Relaxed structures: NbWS3Te

Biaxial strain was applied to NbWS3Te in the (0001) plane. Positive strain is tensile. Indices refer to the conventional cell of the ordered crystal (P3m1). The atoms and the rest of the lattice relaxed, so that the only stress is the imposed one.

NbWS3Te (P3m1), -1% biaxial strain in the (0001) plane, relaxed in PBE+D3(BJ) (GPAW):
{"group": "P3m1", "cell": {"a": 3.196, "c": 12.809}, "sites": [["Nb", "1a", 0, 0, 0.2752], ["S", "1a", 0, 0, 0.6196], ["S", "1a", 0, 0, 0.8633], ["S", "1c", "2/3", "1/3", 0.3981], ["Te", "1c", "2/3", "1/3", 0.1024], ["W", "1c", "2/3", "1/3", 0.7415]]}

NbWS3Te (P3m1), -2% biaxial strain in the (0001) plane, relaxed in PBE+D3(BJ) (GPAW):
{"group": "P3m1", "cell": {"a": 3.164, "c": 12.887}, "sites": [["Nb", "1a", 0, 0, 0.2748], ["S", "1a", 0, 0, 0.6198], ["S", "1a", 0, 0, 0.8638], ["S", "1c", "2/3", "1/3", 0.3987], ["Te", "1c", "2/3", "1/3", 0.1011], ["W", "1c", "2/3", "1/3", 0.7419]]}

NbWS3Te (P3m1), -3% biaxial strain in the (0001) plane, relaxed in PBE+D3(BJ) (GPAW):
{"group": "P3m1", "cell": {"a": 3.132, "c": 12.966}, "sites": [["Nb", "1a", 0, 0, 0.2743], ["S", "1a", 0, 0, 0.62], ["S", "1a", 0, 0, 0.8644], ["S", "1c", "2/3", "1/3", 0.3989], ["Te", "1c", "2/3", "1/3", 0.1], ["W", "1c", "2/3", "1/3", 0.7423]]}

NbWS3Te (P3m1), -3% biaxial strain in the (0001) plane, other dimensions held, relaxed in PBE+D3(BJ) (GPAW):
{"group": "P3m1", "cell": {"a": 3.132, "c": 12.731}, "sites": [["Nb", "1a", 0, 0, 0.2748], ["S", "1a", 0, 0, 0.6177], ["S", "1a", 0, 0, 0.866], ["S", "1c", "2/3", "1/3", 0.4012], ["Te", "1c", "2/3", "1/3", 0.0983], ["W", "1c", "2/3", "1/3", 0.7419]]}
